Relaxed structures: Ge3Si3N8

In Ge3Si3N8, one Si atom in 6 was replaced by Al, Ga or Hf. All runs used one cell of 28 atoms, in which the atoms and the lattice relaxed.

Al substituting for Si in Ge3Si3N8 (R3), 1 in 6, spin-polarized, relaxed in PBE (VASP):
28
Lattice="-0.0055 -5.4616 -3.8755 4.7755 -2.7448 3.902 -4.7387 -2.73 3.8675" pbc="T T T"
N -0.035 -5.45 -3.515
N -0.005 -5.489 -0.601
Ge -1.235 -6.857 -0.512
Ge -0.553 -3.745 -0.466
Ge 1.788 -5.853 -0.43
Si 2.996 -8.532 0.508
Si 1.168 -1.326 0.493
N -2.452 -6.531 0.83
N 2.107 -7.086 0.942
N 0.359 -2.858 0.924
Ge -0.582 -9.188 1.448
Ge 3.553 -4.128 1.482
N -2.067 -1.501 1.721
N -2.414 -9.233 1.775
N 4.536 -5.676 1.795
N 0.14 -5.45 2.274
Si 1.22 -6.827 2.448
Al -1.747 -5.783 2.422
Si 0.661 -3.779 2.428
N 0.34 -8.328 2.855
N -2.691 -4.218 2.876
N 2.372 -3.721 2.876
N 2.382 -6.54 3.735
N -0.228 -2.932 3.684
N -2.094 -7.01 3.777
Si 0.626 -9.247 4.361
N 0.004 -5.463 5.19
Ge 1.796 -5.834 5.357

Ga substituting for Si in Ge3Si3N8 (R3), 1 in 6, relaxed in PBE (VASP):
28
Lattice="-0.0065 -5.4644 -3.8806 4.8011 -2.7558 3.922 -4.7434 -2.7301 3.8698" pbc="T T T"
N -0.044 -5.45 -3.516
N -0.003 -5.502 -0.59
Ge -1.232 -6.873 -0.529
Ge -0.544 -3.753 -0.459
Ge 1.788 -5.875 -0.412
Si 3.018 -8.544 0.52
Si 1.164 -1.314 0.506
N -2.469 -6.555 0.793
N 0.373 -2.858 0.931
N 2.125 -7.106 0.955
Ge -0.578 -9.193 1.452
Ge 3.581 -4.142 1.506
N -2.064 -1.504 1.71
N -2.414 -9.231 1.784
N 4.568 -5.69 1.818
N 0.202 -5.452 2.285
Ga -1.736 -5.786 2.427
Si 0.689 -3.778 2.436
Si 1.251 -6.846 2.464
N 0.348 -8.338 2.866
N -2.715 -4.18 2.886
N 2.397 -3.72 2.892
N -0.22 -2.941 3.687
N -2.096 -7.043 3.824
N 2.411 -6.559 3.755
Si 0.633 -9.26 4.371
N 0.014 -5.467 5.2
Ge 1.807 -5.835 5.366

Hf substituting for Si in Ge3Si3N8 (R3), 1 in 6, relaxed in PBE (VASP):
28
Lattice="0.0032 -5.5099 -3.904 4.8219 -2.7644 3.9135 -4.7937 -2.7444 3.8931" pbc="T T T"
N -0.059 -5.481 -3.53
Ge -1.24 -6.955 -0.582
N -0.023 -5.559 -0.596
Ge -0.539 -3.79 -0.452
Ge 1.772 -5.95 -0.414
Si 3.036 -8.597 0.498
Si 1.142 -1.288 0.533
N -2.518 -6.655 0.734
N 2.143 -7.168 0.946
N 0.372 -2.857 0.929
Ge -0.614 -9.253 1.44
Ge 3.61 -4.188 1.532
N -2.1 -1.506 1.702
N -2.455 -9.293 1.798
N 4.62 -5.738 1.805
N 0.303 -5.465 2.256
Hf -1.741 -5.805 2.42
Si 0.736 -3.771 2.426
Si 1.298 -6.901 2.46
N 0.323 -8.366 2.845
N -2.792 -4.125 2.919
N 2.429 -3.728 2.896
N -0.229 -2.976 3.68
N 2.431 -6.619 3.783
N -2.161 -7.122 3.88
Si 0.593 -9.322 4.34
N -0.045 -5.495 5.162
Ge 1.765 -5.815 5.342
